Relaxed structures: GeBi2S2Te2

In GeBi2S2Te2, one Bi atom in 8 (site 1 of 2) was replaced by Mg, Cd or Pb. All runs used one cell of 28 atoms, in which the atoms and the lattice relaxed.

Cd substituting for Bi (site 1 of 2) in GeBi2S2Te2 (R3m), 1 in 8, relaxed in r2SCAN+rVV10:
{"group": "R3m", "cell": {"a": 8.247, "c": 39.813}, "sites": [["Bi", "3a", 0, 0, 0.5013], ["Bi", "9b", 0.1677, 0.3354, 0.4065], ["Bi", "9b", 0.1701, 0.3403, 0.8301], ["Cd", "3a", 0, 0, 0.0781], ["Ge", "3a", 0, 0, 0.939], ["Ge", "9b", 0.1762, 0.3524, 0.2664], ["S", "3a", 0, 0, 0.6267], ["S", "3a", 0, 0, 0.7881], ["S", "9b", 0.0221, 0.511, 0.7892], ["S", "9b", 0.0256, 0.5128, 0.6273], ["Te", "3a", 0, 0, 0.2121], ["Te", "3a", 0, 0, 0.3606], ["Te", "9b", 0.0002, 0.5001, 0.2131], ["Te", "9b", 0.1715, 0.3429, 0.6987]]}

Cd substituting for Bi (site 1 of 2) in GeBi2S2Te2 (R3m), 1 in 8, relaxed in rVV10:
{"group": "R3m", "cell": {"a": 8.377, "c": 40.134}, "sites": [["Bi", "3a", 0, 0, 0.5007], ["Bi", "9b", 0.0022, 0.5011, 0.9277], ["Bi", "9b", 0.0039, 0.502, 0.5034], ["Cd", "3a", 0, 0, 0.9227], ["Ge", "3a", 0, 0, 0.0623], ["Ge", "9b", 0.0052, 0.5026, 0.0636], ["S", "3a", 0, 0, 0.212], ["S", "3a", 0, 0, 0.3704], ["S", "9b", 0.1693, 0.3386, 0.703], ["S", "9b", 0.1746, 0.3492, 0.5457], ["Te", "3a", 0, 0, 0.6399], ["Te", "3a", 0, 0, 0.7878], ["Te", "9b", 0.0112, 0.5056, 0.6367], ["Te", "9b", 0.1668, 0.3336, 0.1213]]}

Pb substituting for Bi (site 1 of 2) in GeBi2S2Te2 (R3m), 1 in 8, relaxed in r2SCAN+rVV10:
{"group": "R3m", "cell": {"a": 8.223, "c": 40.152}, "sites": [["Bi", "3a", 0, 0, 0.5029], ["Bi", "9b", 0.0033, 0.5017, 0.9266], ["Bi", "9b", 0.1675, 0.3349, 0.8344], ["Ge", "3a", 0, 0, 0.0662], ["Ge", "9b", 0.168, 0.336, 0.3981], ["Pb", "3a", 0, 0, 0.9236], ["S", "3a", 0, 0, 0.2115], ["S", "3a", 0, 0, 0.3716], ["S", "9b", 0.005, 0.5025, 0.3725], ["S", "9b", 0.0061, 0.503, 0.2099], ["Te", "3a", 0, 0, 0.6376], ["Te", "3a", 0, 0, 0.7876], ["Te", "9b", 0.0001, 0.5001, 0.7873], ["Te", "9b", 0.0008, 0.5004, 0.6377]]}

Pb substituting for Bi (site 1 of 2) in GeBi2S2Te2 (R3m), 1 in 8, relaxed in rVV10:
{"group": "R3m", "cell": {"a": 8.405, "c": 40.32}, "sites": [["Bi", "3a", 0, 0, 0.9969], ["Bi", "9b", 0.0013, 0.5007, 0.9982], ["Bi", "9b", 0.1683, 0.3366, 0.9056], ["Ge", "3a", 0, 0, 0.4359], ["Ge", "9b", 0.0017, 0.5008, 0.4368], ["Pb", "3a", 0, 0, 0.5755], ["S", "3a", 0, 0, 0.1301], ["S", "3a", 0, 0, 0.2881], ["S", "9b", 0.1684, 0.3369, 0.463], ["S", "9b", 0.1694, 0.3388, 0.623], ["Te", "3a", 0, 0, 0.7121], ["Te", "3a", 0, 0, 0.8611], ["Te", "9b", 0.1669, 0.3337, 0.0459], ["Te", "9b", 0.1671, 0.3342, 0.1943]]}
